Relaxed structures: Ga3AlPAs3

In Ga3AlPAs3, every P atom was replaced by N or Sb. Each began in the structure of Ga3AlPAs3, and the atoms and the lattice relaxed within its symmetry.

Ga3AlPAs3 (Cm), relaxed in AM05 (SIESTA):
{"group": "Cm", "cell": {"a": 13.257, "b": 3.997, "c": 6.92, "beta": 100.04}, "sites": [["Al", "2a", 0.0054, 0.5, 0.5008], ["As", "2a", 0.187, 0, 0.0621], ["As", "2a", 0.4367, 0, 0.8087], ["As", "2a", 0.4384, 0.5, 0.3163], ["Ga", "2a", 0.2476, 0, 0.7421], ["Ga", "2a", 0.2489, 0.5, 0.257], ["Ga", "2a", 0.4981, 0.5, 0.0001], ["P", "2a", 0.1879, 0.5, 0.5629]]}

Ga3AlNAs3 (Cm), relaxed in PBE (VASP):
{"group": "Cm", "cell": {"a": 12.686, "b": 3.878, "c": 6.676, "beta": 100.81}, "sites": [["Al", "2a", 0.4662, 0, 0.4933], ["As", "2a", 0.0575, 0, 0.6656], ["As", "2a", 0.0656, 0.5, 0.21], ["As", "2a", 0.3147, 0.5, 0.9374], ["Ga", "2a", 0.0119, 0, 0.9987], ["Ga", "2a", 0.2572, 0, 0.7075], ["Ga", "2a", 0.2629, 0.5, 0.2938], ["N", "2a", 0.3141, 0, 0.4436]]}

Ga3AlNAs3 (Cm), relaxed in AM05 (SIESTA):
{"group": "Cm", "cell": {"a": 12.616, "b": 3.848, "c": 6.625, "beta": 100.8}, "sites": [["Al", "2a", 0.4664, 0, 0.4933], ["As", "2a", 0.058, 0, 0.666], ["As", "2a", 0.066, 0.5, 0.2102], ["As", "2a", 0.3146, 0.5, 0.9377], ["Ga", "2a", 0.0117, 0, 0.9989], ["Ga", "2a", 0.2573, 0, 0.7078], ["Ga", "2a", 0.2631, 0.5, 0.2942], ["N", "2a", 0.3129, 0, 0.4418]]}

Ga3AlSbAs3 (Cm), relaxed in PBE (VASP):
{"group": "Cm", "cell": {"a": 13.759, "b": 4.146, "c": 7.186, "beta": 99.99}, "sites": [["Al", "2a", 0.0109, 0.5, 0.5039], ["As", "2a", 0.0605, 0.5, 0.1833], ["As", "2a", 0.0639, 0, 0.6929], ["As", "2a", 0.3117, 0.5, 0.9366], ["Ga", "2a", 0.2443, 0.5, 0.2334], ["Ga", "2a", 0.248, 0, 0.7622], ["Ga", "2a", 0.4971, 0.5, 0.0004], ["Sb", "2a", 0.3136, 0, 0.4373]]}

Ga3AlSbAs3 (Cm), relaxed in AM05 (SIESTA):
{"group": "Cm", "cell": {"a": 13.663, "b": 4.118, "c": 7.138, "beta": 99.99}, "sites": [["Al", "2a", 0.0106, 0.5, 0.5038], ["As", "2a", 0.0605, 0.5, 0.1827], ["As", "2a", 0.064, 0, 0.6933], ["As", "2a", 0.3119, 0.5, 0.9366], ["Ga", "2a", 0.2443, 0.5, 0.2335], ["Ga", "2a", 0.248, 0, 0.7623], ["Ga", "2a", 0.4973, 0.5, 0.0003], ["Sb", "2a", 0.3133, 0, 0.4375]]}
